Relaxed structures: Fe2Si

In Fe2Si, one Si atom in 12 was replaced by Be, Mo or Pd. All runs used one cell of 36 atoms, in which the atoms and the lattice relaxed.

Be substituting for Si in Fe2Si (P-3m1), 1 in 12, spin-polarized, relaxed in PBEsol:
{"group": "P31m", "cell": {"a": 6.709, "c": 9.516}, "sites": [["Be", "1a", 0, 0, 0.66], ["Fe", "1a", 0, 0, 0.413], ["Fe", "1a", 0, 0, 0.9138], ["Fe", "2b", "1/3", "2/3", 0.4114], ["Fe", "2b", "1/3", "2/3", 0.9114], ["Fe", "3c", 0, 0.3306, 0.5026], ["Fe", "3c", 0, 0.3336, 0.9992], ["Fe", "3c", 0, 0.3337, 0.2503], ["Fe", "3c", 0, 0.335, 0.7497], ["Fe", "3c", 0, 0.6668, 0.0883], ["Fe", "3c", 0, 0.6676, 0.588], ["Si", "1a", 0, 0, 0.1614], ["Si", "2b", "1/3", "2/3", 0.1604], ["Si", "2b", "1/3", "2/3", 0.6599], ["Si", "3c", 0, 0.6669, 0.3405], ["Si", "3c", 0, 0.6708, 0.8366]]}

Mo substituting for Si in Fe2Si (P-3m1), 1 in 12, spin-polarized, relaxed in PBEsol:
{"group": "P31m", "cell": {"a": 6.757, "c": 9.61}, "sites": [["Fe", "1a", 0, 0, 0.4068], ["Fe", "1a", 0, 0, 0.9195], ["Fe", "2b", "1/3", "2/3", 0.4101], ["Fe", "2b", "1/3", "2/3", 0.9112], ["Fe", "3c", 0, 0.3318, 0.4978], ["Fe", "3c", 0, 0.3344, 0.2494], ["Fe", "3c", 0, 0.3362, 0.0014], ["Fe", "3c", 0, 0.3413, 0.7518], ["Fe", "3c", 0, 0.6613, 0.5862], ["Fe", "3c", 0, 0.6679, 0.0889], ["Mo", "1a", 0, 0, 0.6657], ["Si", "1a", 0, 0, 0.1621], ["Si", "2b", "1/3", "2/3", 0.1592], ["Si", "2b", "1/3", "2/3", 0.6589], ["Si", "3c", 0, 0.6657, 0.3387], ["Si", "3c", 0, 0.6707, 0.8414]]}

Pd substituting for Si in Fe2Si (P-3m1), 1 in 12, spin-polarized, relaxed in PBEsol:
{"group": "P31m", "cell": {"a": 6.762, "c": 9.59}, "sites": [["Fe", "1a", 0, 0, 0.082], ["Fe", "1a", 0, 0, 0.6015], ["Fe", "2b", "1/3", "2/3", 0.0864], ["Fe", "2b", "1/3", "2/3", 0.5898], ["Fe", "3c", 0, 0.3252, 0.4986], ["Fe", "3c", 0, 0.3348, 0.7501], ["Fe", "3c", 0, 0.3349, 0.9995], ["Fe", "3c", 0, 0.3441, 0.2462], ["Fe", "3c", 0, 0.6538, 0.415], ["Fe", "3c", 0, 0.6667, 0.9104], ["Pd", "1a", 0, 0, 0.342], ["Si", "1a", 0, 0, 0.8409], ["Si", "2b", "1/3", "2/3", 0.3403], ["Si", "2b", "1/3", "2/3", 0.8396], ["Si", "3c", 0, 0.6643, 0.6607], ["Si", "3c", 0, 0.6717, 0.1601]]}
